Relaxed structures: CuInSe2

In CuInSe2, a fraction x of the Se atoms was replaced by S. Every composition used one cell of 8 atoms with 4 of these sites, and the atoms and the lattice relaxed.

CuInSe2 (I-42d), relaxed in r2SCAN+D3(BJ) (our DFT code):
{"group": "I-42d", "cell": {"a": 5.771, "c": 11.607}, "sites": [["Cu", "4a", 0, 0, 0], ["In", "4b", 0, 0, 0.5], ["Se", "8d", 0.2198, 0.75, 0.125]]}

CuInSe2 (I-42d), relaxed in PBE0-1/3 (our DFT code):
{"group": "I-42d", "cell": {"a": 5.818, "c": 11.679}, "sites": [["Cu", "4a", 0, 0, 0], ["In", "4b", 0, 0, 0.5], ["Se", "8d", 0.2295, 0.75, 0.125]]}

CuInSe2 (I-42d), relaxed in HSE06 (our DFT code):
{"group": "I-42d", "cell": {"a": 5.83, "c": 11.716}, "sites": [["Cu", "4a", 0, 0, 0], ["In", "4b", 0, 0, 0.5], ["Se", "8d", 0.227, 0.75, 0.125]]}

CuInSe2 (I-42d), relaxed in LDA (CP2K):
{"group": "I-42d", "cell": {"a": 5.731, "c": 11.515}, "sites": [["Cu", "4a", 0, 0, 0], ["In", "4b", 0, 0, 0.5], ["Se", "8d", 0.2159, 0.75, 0.125]]}

Cu2In2Se3S (C2), relaxed in r2SCAN (our DFT code):
{"group": "C2", "cell": {"a": 12.876, "b": 5.729, "c": 5.734, "beta": 116.39}, "sites": [["Cu", "4c", 0.1179, 0.1354, 0.3515], ["In", "4c", 0.1237, 0.6163, 0.8777], ["S", "2a", 0, 0.3504, 0], ["Se", "2b", 0, 0.9028, 0.5], ["Se", "4c", 0.2498, 0.8717, 0.2827]]}

Cu2In2Se3S (C2), relaxed in PBEsol (our DFT code):
{"group": "C2", "cell": {"a": 12.787, "b": 5.687, "c": 5.694, "beta": 116.37}, "sites": [["Cu", "4c", 0.118, 0.1352, 0.3517], ["In", "4c", 0.1237, 0.6163, 0.8777], ["S", "2a", 0, 0.3462, 0], ["Se", "2b", 0, 0.9075, 0.5], ["Se", "4c", 0.2498, 0.8716, 0.2873]]}

Cu2In2Se3S (C2), relaxed in r2SCAN+D3(BJ) (our DFT code):
{"group": "C2", "cell": {"a": 12.804, "b": 5.696, "c": 5.703, "beta": 116.38}, "sites": [["Cu", "4c", 0.1179, 0.1351, 0.3513], ["In", "4c", 0.1238, 0.6165, 0.8776], ["S", "2a", 0, 0.3502, 0], ["Se", "2b", 0, 0.9036, 0.5], ["Se", "4c", 0.2499, 0.8714, 0.2835]]}

Cu2In2Se3S (C2), relaxed in PBE0-1/3 (our DFT code):
{"group": "C2", "cell": {"a": 12.879, "b": 5.751, "c": 5.746, "beta": 116.33}, "sites": [["Cu", "4c", 0.1182, 0.8841, 0.8524], ["In", "4c", 0.1239, 0.3672, 0.378], ["S", "2b", 0, 0.1111, 0.5], ["Se", "2a", 0, 0.6434, 0], ["Se", "4c", 0.2499, 0.1214, 0.2257]]}

Cu2In2Se3S (C2), relaxed in HSE06 (our DFT code):
{"group": "C2", "cell": {"a": 12.914, "b": 5.762, "c": 5.758, "beta": 116.32}, "sites": [["Cu", "4c", 0.1181, 0.8842, 0.8518], ["In", "4c", 0.1239, 0.3672, 0.378], ["S", "2b", 0, 0.1085, 0.5], ["Se", "2a", 0, 0.6459, 0], ["Se", "4c", 0.2499, 0.1214, 0.2232]]}

CuInSeS (Cc), relaxed in r2SCAN (our DFT code):
{"group": "Cc", "cell": {"a": 8.005, "b": 8.008, "c": 6.96, "beta": 125.07}, "sites": [["Cu", "4a", 0.1353, 0.1086, 0.4996], ["In", "4a", 0.1163, 0.3708, 0.0002], ["S", "4a", 0.2344, 0.1126, 0.25], ["Se", "4a", 0.264, 0.3582, 0.7502]]}

CuInSeS (Cc), relaxed in PBEsol (our DFT code):
{"group": "Cc", "cell": {"a": 7.947, "b": 7.951, "c": 6.91, "beta": 125.07}, "sites": [["Cu", "4a", 0.1352, 0.1089, 0.4996], ["In", "4a", 0.1162, 0.3708, 0.0003], ["S", "4a", 0.2322, 0.1104, 0.2498], ["Se", "4a", 0.2664, 0.3558, 0.7504]]}

CuInSeS (Cc), relaxed in r2SCAN+D3(BJ) (our DFT code):
{"group": "Cc", "cell": {"a": 7.961, "b": 7.963, "c": 6.924, "beta": 125.08}, "sites": [["Cu", "4a", 0.1148, 0.1086, 0.5003], ["In", "4a", 0.1337, 0.3709, 0.9999], ["S", "4a", 0.0159, 0.1125, 0.75], ["Se", "4a", 0.4857, 0.1423, 0.7498]]}

CuInSeS (Cc), relaxed in PBE0-1/3 (our DFT code):
{"group": "Cc", "cell": {"a": 8.032, "b": 8.035, "c": 6.968, "beta": 125.08}, "sites": [["Cu", "4a", 0.1156, 0.1402, 0.4997], ["In", "4a", 0.1331, 0.3793, 0.0002], ["S", "4a", 0.2606, 0.3679, 0.7503], ["Se", "4a", 0.2407, 0.1125, 0.2498]]}

CuInSeS (Cc), relaxed in LDA (CP2K):
{"group": "Cc", "cell": {"a": 7.899, "b": 7.902, "c": 6.858, "beta": 125.1}, "sites": [["Cu", "4a", 0.1351, 0.1096, 0.4997], ["In", "4a", 0.1161, 0.3703, 0.0001], ["S", "4a", 0.2321, 0.1097, 0.2498], ["Se", "4a", 0.2667, 0.356, 0.7503]]}

Cu2In2SeS3 (C2), relaxed in r2SCAN (our DFT code):
{"group": "C2", "cell": {"a": 12.567, "b": 5.593, "c": 5.587, "beta": 116.3}, "sites": [["Cu", "4c", 0.1325, 0.8645, 0.8984], ["In", "4c", 0.1263, 0.3839, 0.3718], ["S", "2a", 0, 0.6559, 0], ["S", "4c", 0.25, 0.1278, 0.2242], ["Se", "2b", 0, 0.0917, 0.5]]}

Cu2In2SeS3 (C2), relaxed in r2SCAN+D3(BJ) (our DFT code):
{"group": "C2", "cell": {"a": 12.502, "b": 5.563, "c": 5.556, "beta": 116.3}, "sites": [["Cu", "4c", 0.1325, 0.8646, 0.8986], ["In", "4c", 0.1263, 0.3839, 0.3719], ["S", "2a", 0, 0.6565, 0], ["S", "4c", 0.25, 0.628, 0.7763], ["Se", "2b", 0, 0.0907, 0.5]]}

Cu2In2SeS3 (C2), relaxed in PBE0-1/3 (our DFT code):
{"group": "C2", "cell": {"a": 12.604, "b": 5.609, "c": 5.611, "beta": 116.42}, "sites": [["Cu", "4c", 0.1319, 0.134, 0.3672], ["In", "4c", 0.1262, 0.6169, 0.8807], ["S", "2a", 0, 0.354, 0], ["S", "4c", 0.2498, 0.372, 0.7345], ["Se", "2b", 0, 0.9, 0.5]]}

Cu2In2SeS3 (C2), relaxed in HSE06 (our DFT code):
{"group": "C2", "cell": {"a": 12.632, "b": 5.619, "c": 5.62, "beta": 116.41}, "sites": [["Cu", "4c", 0.132, 0.1157, 0.3971], ["In", "4c", 0.1262, 0.6332, 0.8716], ["S", "2b", 0, 0.8985, 0.5], ["S", "4c", 0.2498, 0.8779, 0.2678], ["Se", "2a", 0, 0.3477, 0]]}

CuInS2 (I-42d), relaxed in r2SCAN+D3(BJ) (our DFT code):
{"group": "I-42d", "cell": {"a": 5.492, "c": 11.076}, "sites": [["Cu", "4a", 0, 0, 0], ["In", "4b", 0, 0, 0.5], ["S", "8d", 0.2209, 0.75, 0.125]]}

CuInS2 (I-42d), relaxed in PBE0-1/3 (our DFT code):
{"group": "I-42d", "cell": {"a": 5.542, "c": 11.166}, "sites": [["Cu", "4a", 0, 0, 0], ["In", "4b", 0, 0, 0.5], ["S", "8d", 0.2316, 0.75, 0.125]]}

CuInS2 (I-42d), relaxed in LDA (CP2K):
{"group": "I-42d", "cell": {"a": 5.446, "c": 10.946}, "sites": [["Cu", "4a", 0, 0, 0], ["In", "4b", 0, 0, 0.5], ["S", "8d", 0.2158, 0.75, 0.125]]}
